Relaxed structures: Nb3Ge

In Nb3Ge, one Nb atom in 24 was replaced by K, Gd or Er. All runs used one cell of 32 atoms, in which the atoms and the lattice relaxed.

K substituting for Nb in Nb3Ge (Pm-3n), 1 in 24, relaxed in PBEsol:
{"group": "I-4m2", "cell": {"a": 10.279, "c": 10.273}, "sites": [["Ge", "8i", 0, 0.2389, 0.8808], ["Ge", "8i", 0, 0.2478, 0.3727], ["K", "2d", 0, 0.5, 0.75], ["Nb", "2a", 0, 0, 0], ["Nb", "2b", 0, 0, 0.5], ["Nb", "2c", 0, 0.5, 0.25], ["Nb", "4e", 0, 0, 0.2504], ["Nb", "4f", 0, 0.5, 0.0114], ["Nb", "16j", 0.126, 0.2496, 0.1283], ["Nb", "16j", 0.1261, 0.2431, 0.6172]]}

K substituting for Nb in Nb3Ge (Pm-3n), 1 in 24, relaxed in r2SCAN:
{"group": "I-4m2", "cell": {"a": 10.372, "c": 10.352}, "sites": [["Ge", "8i", 0, 0.2378, 0.8805], ["Ge", "8i", 0, 0.2473, 0.3727], ["K", "2d", 0, 0.5, 0.75], ["Nb", "2a", 0, 0, 0], ["Nb", "2b", 0, 0, 0.5], ["Nb", "2c", 0, 0.5, 0.25], ["Nb", "4e", 0, 0, 0.251], ["Nb", "4f", 0, 0.5, 0.0126], ["Nb", "16j", 0.1259, 0.25, 0.1284], ["Nb", "16j", 0.1266, 0.2424, 0.6166]]}

K substituting for Nb in Nb3Ge (Pm-3n), 1 in 24, relaxed in HSE06:
{"group": "I-4m2", "cell": {"a": 10.346, "c": 10.3}, "sites": [["Ge", "8i", 0, 0.2369, 0.8806], ["Ge", "8i", 0, 0.2471, 0.3729], ["K", "2d", 0, 0.5, 0.75], ["Nb", "2a", 0, 0, 0], ["Nb", "2b", 0, 0, 0.5], ["Nb", "2c", 0, 0.5, 0.25], ["Nb", "4e", 0, 0, 0.2512], ["Nb", "4f", 0, 0.5, 0.0131], ["Nb", "16j", 0.1261, 0.2505, 0.1288], ["Nb", "16j", 0.1273, 0.2419, 0.6159]]}

Gd substituting for Nb in Nb3Ge (Pm-3n), 1 in 24, spin-polarized, relaxed in PBEsol:
{"group": "I-4m2", "cell": {"a": 10.268, "c": 10.257}, "sites": [["Gd", "2d", 0, 0.5, 0.75], ["Ge", "8i", 0, 0.2416, 0.8773], ["Ge", "8i", 0, 0.2484, 0.3731], ["Nb", "2a", 0, 0, 0], ["Nb", "2b", 0, 0, 0.5], ["Nb", "2c", 0, 0.5, 0.25], ["Nb", "4e", 0, 0, 0.2513], ["Nb", "4f", 0, 0.5, 0.0066], ["Nb", "16j", 0.1249, 0.2498, 0.1269], ["Nb", "16j", 0.1264, 0.2456, 0.6199]]}

Gd substituting for Nb in Nb3Ge (Pm-3n), 1 in 24, spin-polarized, relaxed in r2SCAN:
{"group": "I-4m2", "cell": {"a": 10.362, "c": 10.345}, "sites": [["Gd", "2d", 0, 0.5, 0.75], ["Ge", "8i", 0, 0.241, 0.8773], ["Ge", "8i", 0, 0.2476, 0.3731], ["Nb", "2a", 0, 0, 0], ["Nb", "2b", 0, 0, 0.5], ["Nb", "2c", 0, 0.5, 0.25], ["Nb", "4e", 0, 0, 0.2511], ["Nb", "4f", 0, 0.5, 0.0098], ["Nb", "16j", 0.1254, 0.2501, 0.1271], ["Nb", "16j", 0.1265, 0.2452, 0.6195]]}
